Relaxed structures: CoAl3

A uniaxial stress strained CoAl3 along [111]. Positive strain is tensile. The atoms and the rest of the lattice relaxed, so that the only stress is the imposed one.

CoAl3 (Pm-3m), relaxed in LDA (SIESTA):
{"group": "Pm-3m", "cell": {"a": 3.723}, "sites": [["Al", "3c", 0, 0.5, 0.5], ["Co", "1a", 0, 0, 0]]}

CoAl3 (Pm-3m), -2.4% uniaxial strain along [111], relaxed in PBEsol (VASP):
{"group": "R-3m", "cell": {"a": 5.358, "c": 6.361}, "sites": [["Al", "9e", 0, 0.5, 0], ["Co", "3a", 0, 0, 0]]}

CoAl3 (Pm-3m), -2.4% uniaxial strain along [111], relaxed in LDA (SIESTA):
{"group": "R-3m", "cell": {"a": 5.302, "c": 6.294}, "sites": [["Al", "9e", 0, 0.5, 0], ["Co", "3a", 0, 0, 0]]}

CoAl3 (Pm-3m), -1.2% uniaxial strain along [111], relaxed in PBEsol (VASP):
{"group": "R-3m", "cell": {"a": 5.339, "c": 6.439}, "sites": [["Al", "9e", 0, 0.5, 0], ["Co", "3a", 0, 0, 0]]}

CoAl3 (Pm-3m), -1.2% uniaxial strain along [111], relaxed in LDA (SIESTA):
{"group": "R-3m", "cell": {"a": 5.283, "c": 6.371}, "sites": [["Al", "9e", 0, 0.5, 0], ["Co", "3a", 0, 0, 0]]}

CoAl3 (Pm-3m), +1.2% uniaxial strain along [111], relaxed in PBEsol (VASP):
{"group": "R-3m", "cell": {"a": 5.304, "c": 6.596}, "sites": [["Al", "9e", 0, 0.5, 0], ["Co", "3a", 0, 0, 0]]}

CoAl3 (Pm-3m), +1.2% uniaxial strain along [111], relaxed in LDA (SIESTA):
{"group": "R-3m", "cell": {"a": 5.248, "c": 6.526}, "sites": [["Al", "9e", 0, 0.5, 0], ["Co", "3a", 0, 0, 0]]}

CoAl3 (Pm-3m), +2.4% uniaxial strain along [111], relaxed in PBEsol (VASP):
{"group": "R-3m", "cell": {"a": 5.287, "c": 6.674}, "sites": [["Al", "9e", 0, 0.5, 0], ["Co", "3a", 0, 0, 0]]}

CoAl3 (Pm-3m), +2.4% uniaxial strain along [111], relaxed in LDA (SIESTA):
{"group": "R-3m", "cell": {"a": 5.232, "c": 6.604}, "sites": [["Al", "9e", 0, 0.5, 0], ["Co", "3a", 0, 0, 0]]}

CoAl3 (Pm-3m), +2.4% uniaxial strain along [111], other dimensions held, relaxed in PBEsol (VASP):
{"group": "R-3m", "cell": {"a": 5.321, "c": 6.674}, "sites": [["Al", "9e", 0, 0.5, 0], ["Co", "3a", 0, 0, 0]]}

CoAl3 (Pm-3m), +2.4% uniaxial strain along [111], other dimensions held, relaxed in LDA (SIESTA):
{"group": "R-3m", "cell": {"a": 5.265, "c": 6.604}, "sites": [["Al", "9e", 0, 0.5, 0], ["Co", "3a", 0, 0, 0]]}
